K4SbTaO6 (P3)

The starting structure is that of K2TeO3 (P-3), with Te replaced by equal parts of Sb and Ta in one ordered arrangement.

How was it computed?
The geometry is from PBE (our DFT code, 420 eV cutoff) under symmetry constraints. Single-point runs followed with the hybrid HSE06@PBE (GPAW). Values from the machine-learned potential SevenNet-l3i5+D3(BJ) and r2SCAN (our DFT code) follow a separate relaxation.

Computing times, on virtual CPUs of a shared Intel Xeon (Granite Rapids) server
Method | k-points | One run
PBE (our DFT code) | 5×5×4 | 65 s on 1 CPU
r2SCAN (our DFT code) | 5×5×4 | 38 s on 1 CPU
HSE06@PBE (GPAW) | 3×3×2 | not given
SevenNet-l3i5+D3(BJ) | n/a | under 1 s on 1 CPU
One run is the wall time to compute the 12-atom cell from scratch, at fixed geometry with those k-points, plus any analysis of its bands, orbitals and charges, which differs between methods.

Where are the atoms?
The crystal is trigonal (P3). Its primitive cell in fractional coordinates:
a, b, c = 6.127, 6.127, 6.589 Å; α, β, γ = 90°, 90°, 120°
O 0.3316 0.1174 0.8281
O 0.7858 0.6684 0.8281
O 0.8826 0.2142 0.8281
O 0.4402 0.3958 0.204
O 0.6042 0.0444 0.204
O 0.9556 0.5598 0.204
K 0.3333 0.6667 0.9325
K 0.6667 0.3333 0.5455
K 0.3333 0.6667 0.4249
K 0 0 0.4665
Sb 0 0 0.9759
Ta 0.6667 0.3333 0.0582

What is known of its stability?
At 0 K, PBE finds no imaginary vibration at the zone centre.

What does the calculation predict?
Property | PBE | HSE06@PBE | SevenNet-l3i5+D3(BJ) | r2SCAN
Band gap (eV) | 3.05 | 4.18 | n/a | 3.52
Formation energy (eV/atom) | −1.852 | n/a | −1.966 | −2.039
Volume per atom (Å³) | 17.85 | n/a | 17.07 | 17.14
Bulk modulus (GPa) | 37 | n/a | 43 | 45
Harmonic-mean electron mass (m_e) | n/a | n/a | n/a | 1.316
Shear modulus (GPa) | 13 | n/a | 17 | 14
Highest TO phonon at Γ (cm⁻¹) | 770 | n/a | 786 | 805

In PBE the gap is indirect; the valence edge is mainly O p.